Relaxed structures: YScSi2O7

One point defect at a time was put into YScSi2O7: O vacancy (site 3 of 4); Si vacancy; Li interstitial. The perfect cell has 33 atoms. Its lattice was held, and the atoms relaxed.

YScSi2O7 (C2), relaxed in LDA (VASP):
{"group": "C2", "cell": {"a": 6.642, "b": 8.577, "c": 4.663, "beta": 101.43}, "sites": [["O", "2b", 0, 0.0389, 0.5], ["O", "4c", 0.1128, 0.4967, 0.2778], ["O", "4c", 0.2171, 0.8408, 0.225], ["O", "4c", 0.2422, 0.6507, 0.7866], ["Sc", "2a", 0, 0.6864, 0], ["Si", "4c", 0.2228, 0.0013, 0.4147], ["Y", "2a", 0, 0.2957, 0]]}

A neutral O vacancy (site 3 of 4) in YScSi2O7 (C2), 33-atom cell, relaxed in LDA (VASP):
{"group": "C2", "cell": {"a": 12.475, "b": 8.577, "c": 7.32, "beta": 94.26}, "sites": [["O", "4c", 0.0004, 0.4907, 0.219], ["O", "4c", 0.0185, 0.1817, 0.7559], ["O", "4c", 0.0445, 0.8365, 0.1832], ["O", "4c", 0.1131, 0.3371, 0.4981], ["O", "4c", 0.1519, 0.6822, 0.9108], ["O", "4c", 0.1586, 0.9956, 0.4529], ["O", "4c", 0.1636, 0.2897, 0.1648], ["O", "4c", 0.1686, 0.691, 0.4408], ["O", "4c", 0.1722, 0.9921, 0.8864], ["O", "4c", 0.2251, 0.3323, 0.8357], ["Sc", "2a", 0, 0.648, 0], ["Sc", "4c", 0.172, 0.1498, 0.6671], ["Si", "4c", 0.0614, 0.3303, 0.2877], ["Si", "4c", 0.0838, 0.8385, 0.4032], ["Si", "4c", 0.232, 0.8301, 0.9504], ["Y", "2a", 0, 0.0357, 0], ["Y", "4c", 0.1726, 0.5333, 0.6722]]}

A neutral Si vacancy in YScSi2O7 (C2), 33-atom cell, spin-polarized, relaxed in LDA (VASP):
32
Lattice="-5.6535 0 -4.6499 -4.309 -4.2883 4.5099 -4.309 4.2883 4.5099" pbc="T T T"
O -4.169 0.361 -2.587
Si -7.683 0.036 -1.941
O -6.212 0.748 -1.911
O -8.412 1.296 -1.192
O -7.838 -1.371 -1.061
Y -6.701 2.375 -0.168
Sc -6.484 -2.731 -0.116
Sc -9.955 1.621 -0.014
O -5.271 -1.391 0.893
O -8.62 2.679 0.888
O -5.076 1.252 0.952
O -8.325 -2.974 1.058
O -9.569 -0.134 1.172
O -2.712 -0.072 1.213
Si -5.538 -0.058 1.81
O -7.139 0.206 1.961
Si -8.655 -0.045 2.514
O -11.375 -0.022 3.206
O -4.905 -0.178 3.287
O -9.012 1.267 3.43
O -5.597 2.903 3.435
O -6 -3.051 3.511
O -8.739 -1.357 3.467
Y -7.545 2.54 4.424
Y -4.335 -1.832 4.521
Sc -7.617 -2.535 4.65
O -6.23 1.323 5.533
O -6.46 -1.294 5.613
O -10.323 -0.055 5.635
Si -6.589 0.069 6.501
O -8.111 0.408 7.045
Si -9.7 0.003 7.116

A neutral Li interstitial in YScSi2O7 (C2), 33-atom cell, spin-polarized, relaxed in LDA (VASP):
34
Lattice="-5.6535 0 -4.6499 -4.309 -4.2883 4.5099 -4.309 4.2883 4.5099" pbc="T T T"
Si -4.581 0.052 -2.75
O -6.169 0.366 -2.492
Si -7.701 0.035 -1.99
O -3.849 0.023 -1.309
O -7.849 -1.344 -1.145
O -8.119 1.309 -1.075
Sc -6.575 -2.691 -0.256
Y -6.656 2.586 -0.092
O -8.37 -2.916 0.92
O -8.712 2.98 0.888
O -5.386 -1.421 0.982
O -5.243 1.296 0.958
O -9.493 -0.024 1.12
O -2.904 -0.027 1.289
Si -5.54 -0.032 1.828
Li -7.136 -2.068 2.185
O -7.136 -0.029 2.185
Si -8.732 -0.032 2.542
O -11.368 -0.027 3.081
O -4.779 -0.024 3.25
O -8.885 -1.421 3.388
O -9.028 1.296 3.412
O -5.902 -2.916 3.45
O -5.559 2.98 3.482
Y -4.309 -1.753 4.51
Sc -4.309 1.616 4.51
Y -7.615 2.586 4.462
Sc -7.696 -2.691 4.626
O -6.152 1.309 5.445
O -6.422 -1.344 5.515
O -10.423 0.023 5.679
Si -6.571 0.035 6.36
O -8.103 0.366 6.862
Si -9.691 0.052 7.12
